Relaxed structures: InGa3P2As2

One point defect at a time was put into InGa3P2As2: P vacancy (next to 4 Ga); Ga vacancy (site 1 of 2); Li interstitial. The perfect cell has 32 atoms. Its lattice was held, and the atoms relaxed.

InGa3P2As2 (Amm2), relaxed in r2SCAN+D3(BJ)-ATM:
{"group": "Amm2", "cell": {"a": 3.999, "b": 7.986, "c": 11.317}, "sites": [["As", "4d", 0, 0.2405, 0.1302], ["Ga", "2a", 0, 0, 0.9962], ["Ga", "4e", 0.5, 0.2497, 0.7539], ["In", "2a", 0, 0, 0.4961], ["P", "2b", 0.5, 0, 0.3641], ["P", "2b", 0.5, 0, 0.8753]]}

A neutral P vacancy (next to 4 Ga) in InGa3P2As2 (Amm2), 32-atom cell, relaxed in r2SCAN:
31
Lattice="8.0236 0 0 -4.0118 -8.0123 0 0 0 -11.3731" pbc="T T T"
As -0.037 -1.787 -9.95
As 4.05 -1.786 -9.952
As -0.011 -6.027 -9.894
As 4.024 -6.026 -9.893
Ga -2.005 -5.985 -8.466
Ga 2.006 -5.992 -8.506
Ga 6.018 -1.982 -8.49
Ga 2.007 -1.931 -8.548
P -2.006 -7.989 -7.212
P 2.006 -7.994 -7.236
P 2.006 -3.987 -7.148
P 6.018 -3.998 -7.075
In 0.017 -7.955 -5.722
In 3.995 -7.955 -5.722
Ga 0.042 -4.07 -5.732
Ga 3.97 -4.071 -5.732
As 0.057 -2.085 -4.247
As 3.955 -2.085 -4.247
As 0.103 -5.954 -4.107
As 3.907 -5.955 -4.106
Ga 6.018 -2.499 -3.116
Ga -2.006 -6.084 -2.882
Ga 2.006 -2.054 -2.736
Ga 2.004 -6.313 -2.387
P -2.006 -4.112 -1.501
P 2.006 -4.056 -1.517
P 2.007 -0.003 -1.45
Ga 3.97 -7.851 -0.178
Ga 0.048 -7.85 -0.183
In 0.025 -3.918 -0.01
In 3.987 -3.918 -0.01

A neutral P vacancy (next to 4 Ga) in InGa3P2As2 (Amm2), 32-atom cell, relaxed in PBEsol:
31
Lattice="8.005 0 0 -4.0025 -7.9966 0 0 0 -11.3255" pbc="T T T"
As -0.01 -6.012 -9.858
As 4.013 -6.011 -9.858
As -0.044 -1.752 -9.924
As 4.049 -1.75 -9.926
Ga 2.001 -5.978 -8.469
Ga 6.004 -1.984 -8.454
Ga 2.003 -1.915 -8.526
Ga -2.001 -5.976 -8.43
P -2.001 -7.97 -7.174
P 2.001 -7.98 -7.205
P 2.002 -3.969 -7.132
P 6.004 -3.996 -7.043
In 0.021 -7.927 -5.691
In 3.982 -7.927 -5.691
Ga 0.047 -4.067 -5.71
Ga 3.956 -4.068 -5.709
As 0.059 -2.08 -4.234
As 3.944 -2.08 -4.234
As 0.133 -5.941 -4.065
As 3.867 -5.941 -4.064
Ga 6.004 -2.512 -3.099
Ga -2.002 -6.087 -2.885
Ga 2.001 -2.067 -2.724
Ga 1.999 -6.369 -2.297
P -2.001 -4.129 -1.484
P 2.001 -4.075 -1.512
P 2.002 -0.014 -1.448
Ga 0.075 -7.808 -0.222
Ga 3.933 -7.811 -0.217
In 0.028 -3.895 -0.006
In 3.975 -3.895 -0.006

A neutral P vacancy (next to 4 Ga) in InGa3P2As2 (Amm2), 32-atom cell, relaxed in r2SCAN+D3(BJ)-ATM:
31
Lattice="7.9971 0 0 -3.9985 -7.9863 0 0 0 -11.3167" pbc="T T T"
As -0.043 -1.757 -9.916
As 4.042 -1.757 -9.915
As -0.012 -6.009 -9.848
As 4.012 -6.009 -9.848
Ga 1.999 -5.971 -8.467
Ga 5.998 -1.976 -8.451
Ga 2 -1.912 -8.52
Ga -1.999 -5.969 -8.424
P -1.999 -7.962 -7.171
P 2 -7.968 -7.2
P 2 -3.967 -7.123
P 5.998 -3.989 -7.037
In 0.02 -7.925 -5.688
In 3.979 -7.926 -5.688
Ga 0.047 -4.061 -5.702
Ga 3.952 -4.061 -5.702
As 0.056 -2.081 -4.225
As 3.943 -2.081 -4.225
As 0.12 -5.938 -4.069
As 3.88 -5.938 -4.069
Ga 5.998 -2.502 -3.096
Ga -1.999 -6.074 -2.874
Ga 1.999 -2.063 -2.724
Ga 2 -6.326 -2.316
P -1.999 -4.111 -1.488
P 2 -4.057 -1.499
P 2 -0.012 -1.449
Ga 0.066 -7.803 -0.221
Ga 3.933 -7.802 -0.221
In 0.022 -3.897 0
In 3.977 -3.897 0

A neutral Ga vacancy (site 1 of 2) in InGa3P2As2 (Amm2), 32-atom cell, relaxed in r2SCAN:
{"group": "Cmm2", "cell": {"a": 8.024, "b": 16.025, "c": 11.373}, "sites": [["As", "4e", 0, 0.0982, 0.8724], ["As", "4e", 0, 0.1311, 0.3682], ["As", "4e", 0, 0.3678, 0.3711], ["As", "4e", 0, 0.3772, 0.8712], ["Ga", "2b", 0, 0.5, 0.0111], ["Ga", "4e", 0, 0.2496, 0.5072], ["Ga", "8f", 0.2466, 0.377, 0.2432], ["Ga", "8f", 0.247, 0.123, 0.7477], ["In", "2a", 0, 0, 0.5012], ["In", "2b", 0, 0.5, 0.4984], ["In", "4e", 0, 0.2392, 0.0004], ["P", "4c", 0.25, 0.25, 0.1333], ["P", "4c", 0.25, 0.25, 0.6285], ["P", "4d", 0.2468, 0.5, 0.632], ["P", "4d", 0.2481, 0.5, 0.1262]]}

A neutral Ga vacancy (site 1 of 2) in InGa3P2As2 (Amm2), 32-atom cell, relaxed in PBEsol:
{"group": "Cmm2", "cell": {"a": 8.005, "b": 15.993, "c": 11.325}, "sites": [["As", "4e", 0, 0.0948, 0.8771], ["As", "4e", 0, 0.1317, 0.3679], ["As", "4e", 0, 0.3683, 0.3701], ["As", "4e", 0, 0.3776, 0.8711], ["Ga", "2b", 0, 0.5, 0.0126], ["Ga", "4e", 0, 0.2502, 0.5079], ["Ga", "8f", 0.2444, 0.123, 0.749], ["Ga", "8f", 0.2471, 0.3779, 0.2417], ["In", "2a", 0, 0, 0.5006], ["In", "2b", 0, 0.5, 0.4991], ["In", "4e", 0, 0.2393, 0.9996], ["P", "4c", 0.25, 0.25, 0.1329], ["P", "4c", 0.25, 0.25, 0.6295], ["P", "4d", 0.2452, 0, 0.1218], ["P", "4d", 0.2475, 0.5, 0.6324]]}

A neutral Ga vacancy (site 1 of 2) in InGa3P2As2 (Amm2), 32-atom cell, relaxed in r2SCAN+D3(BJ)-ATM:
{"group": "Cmm2", "cell": {"a": 7.997, "b": 15.973, "c": 11.317}, "sites": [["As", "4e", 0, 0.0969, 0.8736], ["As", "4e", 0, 0.1314, 0.3682], ["As", "4e", 0, 0.3678, 0.3708], ["As", "4e", 0, 0.3772, 0.8714], ["Ga", "2b", 0, 0.5, 0.0115], ["Ga", "4e", 0, 0.2498, 0.5075], ["Ga", "8f", 0.2466, 0.1229, 0.7481], ["Ga", "8f", 0.2469, 0.3772, 0.2428], ["In", "2a", 0, 0, 0.5009], ["In", "2b", 0, 0.5, 0.4983], ["In", "4e", 0, 0.2389, 0.0001], ["P", "4c", 0.25, 0.25, 0.1332], ["P", "4c", 0.25, 0.25, 0.629], ["P", "4d", 0.2469, 0.5, 0.6321], ["P", "4d", 0.2497, 0, 0.125]]}

A neutral Li interstitial in InGa3P2As2 (Amm2), 32-atom cell, relaxed in r2SCAN:
{"group": "Cmm2", "cell": {"a": 8.024, "b": 16.025, "c": 11.373}, "sites": [["As", "4e", 0, 0.1235, 0.377], ["As", "4e", 0, 0.1316, 0.872], ["As", "4e", 0, 0.3689, 0.8727], ["As", "4e", 0, 0.381, 0.3734], ["Ga", "2a", 0, 0, 0.5132], ["Ga", "2b", 0, 0.5, 0.5105], ["Ga", "4e", 0, 0.25, 0.0092], ["Ga", "8f", 0.2474, 0.3724, 0.2492], ["Ga", "8f", 0.2499, 0.1244, 0.7493], ["In", "2a", 0, 0, 0.9995], ["In", "2b", 0, 0.5, 0.0021], ["In", "4e", 0, 0.254, 0.5112], ["Li", "2a", 0, 0, 0.2527], ["P", "4c", 0.25, 0.25, 0.1268], ["P", "4c", 0.25, 0.25, 0.6404], ["P", "4d", 0.2486, 0.5, 0.1375], ["P", "4d", 0.2492, 0.5, 0.6287]]}

A neutral Li interstitial in InGa3P2As2 (Amm2), 32-atom cell, relaxed in PBEsol:
{"group": "Cmm2", "cell": {"a": 8.005, "b": 15.993, "c": 11.325}, "sites": [["As", "4e", 0, 0.1239, 0.3776], ["As", "4e", 0, 0.1318, 0.8722], ["As", "4e", 0, 0.3686, 0.8724], ["As", "4e", 0, 0.3814, 0.3732], ["Ga", "2a", 0, 0, 0.5127], ["Ga", "2b", 0, 0.5, 0.511], ["Ga", "4e", 0, 0.2501, 0.0098], ["Ga", "8f", 0.248, 0.3725, 0.2492], ["Ga", "8f", 0.2497, 0.1242, 0.7491], ["In", "2a", 0, 0, 0.9997], ["In", "2b", 0, 0.5, 0.0014], ["In", "4e", 0, 0.2546, 0.5115], ["Li", "2a", 0, 0, 0.2523], ["P", "4c", 0.25, 0.25, 0.127], ["P", "4c", 0.25, 0.25, 0.6406], ["P", "4d", 0.2481, 0.5, 0.1371], ["P", "4d", 0.2494, 0.5, 0.6285]]}

A neutral Li interstitial in InGa3P2As2 (Amm2), 32-atom cell, relaxed in r2SCAN+D3(BJ)-ATM:
{"group": "Cmm2", "cell": {"a": 7.997, "b": 15.973, "c": 11.317}, "sites": [["As", "4e", 0, 0.1236, 0.3772], ["As", "4e", 0, 0.1316, 0.8721], ["As", "4e", 0, 0.3688, 0.8728], ["As", "4e", 0, 0.3811, 0.3732], ["Ga", "2a", 0, 0, 0.5129], ["Ga", "2b", 0, 0.5, 0.5102], ["Ga", "4e", 0, 0.25, 0.0093], ["Ga", "8f", 0.2475, 0.3724, 0.2491], ["Ga", "8f", 0.2499, 0.1244, 0.7493], ["In", "2a", 0, 0, 0.9995], ["In", "2b", 0, 0.5, 0.0022], ["In", "4e", 0, 0.2542, 0.5112], ["Li", "2a", 0, 0, 0.2528], ["P", "4c", 0.25, 0.25, 0.1268], ["P", "4c", 0.25, 0.25, 0.6406], ["P", "4d", 0.2485, 0.5, 0.1375], ["P", "4d", 0.2492, 0.5, 0.6287]]}
